Relaxed structures: Ru2CoNiSi8

A uniaxial stress strained Ru2CoNiSi8 along [001]. Positive strain is tensile. Indices refer to the conventional cell of the ordered crystal (Cm). The atoms and the rest of the lattice relaxed, so that the only stress is the imposed one.

Ru2CoNiSi8 (Cm), relaxed in r2SCAN (VASP):
{"group": "Cm", "cell": {"a": 12.484, "b": 3.746, "c": 6.974, "beta": 94.93}, "sites": [["Co", "2a", 0.4919, 0, 0.4738], ["Ni", "2a", 0.2578, 0.5, 0.2759], ["Ru", "2a", 0.0194, 0, 0.9751], ["Ru", "2a", 0.2318, 0, 0.7754], ["Si", "2a", 0.0448, 0, 0.639], ["Si", "2a", 0.0687, 0.5, 0.1938], ["Si", "2a", 0.1772, 0.5, 0.5578], ["Si", "2a", 0.204, 0, 0.1089], ["Si", "2a", 0.3109, 0, 0.4579], ["Si", "2a", 0.3216, 0.5, 0.9619], ["Si", "2a", 0.4306, 0, 0.7842], ["Si", "2a", 0.4414, 0.5, 0.2962]]}

Ru2CoNiSi8 (Cm), -1% uniaxial strain along [001], relaxed in r2SCAN (VASP):
{"group": "Cm", "cell": {"a": 12.513, "b": 3.765, "c": 6.904, "beta": 94.96}, "sites": [["Co", "2a", 0.4918, 0, 0.4743], ["Ni", "2a", 0.2579, 0.5, 0.2755], ["Ru", "2a", 0.0195, 0, 0.9761], ["Ru", "2a", 0.2316, 0, 0.7745], ["Si", "2a", 0.045, 0, 0.638], ["Si", "2a", 0.069, 0.5, 0.193], ["Si", "2a", 0.1768, 0.5, 0.5585], ["Si", "2a", 0.2038, 0, 0.11], ["Si", "2a", 0.3114, 0, 0.4567], ["Si", "2a", 0.3215, 0.5, 0.9601], ["Si", "2a", 0.4307, 0, 0.786], ["Si", "2a", 0.441, 0.5, 0.2972]]}

Ru2CoNiSi8 (Cm), -1% uniaxial strain along [001], relaxed in PBEsol (VASP):
{"group": "Cm", "cell": {"a": 12.459, "b": 3.776, "c": 6.893, "beta": 94.96}, "sites": [["Co", "2a", 0.4918, 0, 0.473], ["Ni", "2a", 0.2579, 0.5, 0.2768], ["Ru", "2a", 0.0198, 0, 0.9742], ["Ru", "2a", 0.2313, 0, 0.7764], ["Si", "2a", 0.0449, 0, 0.6363], ["Si", "2a", 0.0684, 0.5, 0.1897], ["Si", "2a", 0.1774, 0.5, 0.5619], ["Si", "2a", 0.2039, 0, 0.1118], ["Si", "2a", 0.3109, 0, 0.4585], ["Si", "2a", 0.3209, 0.5, 0.9585], ["Si", "2a", 0.4314, 0, 0.7875], ["Si", "2a", 0.4414, 0.5, 0.2954]]}

Ru2CoNiSi8 (Cm), -2% uniaxial strain along [001], relaxed in r2SCAN (VASP):
{"group": "Cm", "cell": {"a": 12.545, "b": 3.784, "c": 6.834, "beta": 95.02}, "sites": [["Co", "2a", 0.4917, 0, 0.4746], ["Ni", "2a", 0.258, 0.5, 0.2752], ["Ru", "2a", 0.0197, 0, 0.977], ["Ru", "2a", 0.2314, 0, 0.7736], ["Si", "2a", 0.0453, 0, 0.637], ["Si", "2a", 0.0693, 0.5, 0.1923], ["Si", "2a", 0.1764, 0.5, 0.5592], ["Si", "2a", 0.2035, 0, 0.1112], ["Si", "2a", 0.3118, 0, 0.4557], ["Si", "2a", 0.3215, 0.5, "23/24"], ["Si", "2a", 0.4307, 0, 0.7878], ["Si", "2a", 0.4406, 0.5, 0.298]]}

Ru2CoNiSi8 (Cm), -2% uniaxial strain along [001], relaxed in PBEsol (VASP):
{"group": "Cm", "cell": {"a": 12.493, "b": 3.795, "c": 6.823, "beta": 94.99}, "sites": [["Co", "2a", 0.4917, 0, 0.4734], ["Ni", "2a", 0.258, 0.5, 0.2765], ["Ru", "2a", 0.02, 0, 0.9751], ["Ru", "2a", 0.2311, 0, 0.7754], ["Si", "2a", 0.0452, 0, 0.6353], ["Si", "2a", 0.0688, 0.5, 0.189], ["Si", "2a", 0.177, 0.5, 0.5626], ["Si", "2a", 0.2036, 0, 0.113], ["Si", "2a", 0.3114, 0, 0.4575], ["Si", "2a", 0.3208, 0.5, 0.9568], ["Si", "2a", 0.4315, 0, 0.7892], ["Si", "2a", 0.441, 0.5, 0.2962]]}

Ru2CoNiSi8 (Cm), -3% uniaxial strain along [001], relaxed in r2SCAN (VASP):
{"group": "Cm", "cell": {"a": 12.582, "b": 3.803, "c": 6.764, "beta": 95.1}, "sites": [["Co", "2a", 0.4916, 0, 0.475], ["Ni", "2a", 0.2581, 0.5, 0.2749], ["Ru", "2a", 0.0199, 0, 0.978], ["Ru", "2a", 0.2312, 0, 0.7726], ["Si", "2a", 0.0456, 0, 0.6361], ["Si", "2a", 0.0697, 0.5, 0.1916], ["Si", "2a", 0.176, 0.5, 0.56], ["Si", "2a", 0.2032, 0, 0.1123], ["Si", "2a", 0.3124, 0, 0.4547], ["Si", "2a", 0.3215, 0.5, 0.9565], ["Si", "2a", 0.4307, 0, 0.7896], ["Si", "2a", 0.44, 0.5, 0.2988]]}

Ru2CoNiSi8 (Cm), -3% uniaxial strain along [001], relaxed in PBEsol (VASP):
{"group": "Cm", "cell": {"a": 12.531, "b": 3.814, "c": 6.754, "beta": 95.06}, "sites": [["Co", "2a", 0.4916, 0, 0.4738], ["Ni", "2a", 0.2581, 0.5, 0.2761], ["Ru", "2a", 0.0202, 0, 0.9761], ["Ru", "2a", 0.2309, 0, 0.7744], ["Si", "2a", 0.0456, 0, 0.6343], ["Si", "2a", 0.0692, 0.5, 0.1884], ["Si", "2a", 0.1766, 0.5, 0.5633], ["Si", "2a", 0.2033, 0, 0.1141], ["Si", "2a", 0.3119, 0, 0.4565], ["Si", "2a", 0.3208, 0.5, 0.955], ["Si", "2a", 0.4315, 0, 0.7911], ["Si", "2a", 0.4404, 0.5, 0.2969]]}

Ru2CoNiSi8 (Cm), -3% uniaxial strain along [001], other dimensions held, relaxed in r2SCAN (VASP):
{"group": "Cm", "cell": {"a": 12.48, "b": 3.747, "c": 6.764, "beta": 94.77}, "sites": [["Co", "2a", 0.4916, 0, 0.4746], ["Ni", "2a", 0.2581, 0.5, 0.2752], ["Ru", "2a", 0.0201, 0, 0.9772], ["Ru", "2a", 0.231, 0, 0.7734], ["Si", "2a", 0.0453, 0, 0.6361], ["Si", "2a", 0.07, 0.5, 0.1924], ["Si", "2a", 0.1759, 0.5, 0.5592], ["Si", "2a", 0.2035, 0, 0.1122], ["Si", "2a", 0.3122, 0, 0.4556], ["Si", "2a", 0.3218, 0.5, 0.9582], ["Si", "2a", 0.4304, 0, 0.7881], ["Si", "2a", 0.4401, 0.5, 0.2978]]}

Ru2CoNiSi8 (Cm), -3% uniaxial strain along [001], other dimensions held, relaxed in PBEsol (VASP):
{"group": "Cm", "cell": {"a": 12.428, "b": 3.758, "c": 6.754, "beta": 94.81}, "sites": [["Co", "2a", 0.4916, 0, 0.4734], ["Ni", "2a", 0.2582, 0.5, 0.2765], ["Ru", "2a", 0.0204, 0, 0.9753], ["Ru", "2a", 0.2307, 0, 0.7752], ["Si", "2a", 0.0451, 0, 0.6343], ["Si", "2a", 0.0695, 0.5, 0.1893], ["Si", "2a", 0.1765, 0.5, 0.5623], ["Si", "2a", 0.2036, 0, 0.114], ["Si", "2a", 0.3117, 0, 0.4575], ["Si", "2a", 0.3211, 0.5, 0.9568], ["Si", "2a", 0.4312, 0, 0.7895], ["Si", "2a", 0.4405, 0.5, 0.2959]]}
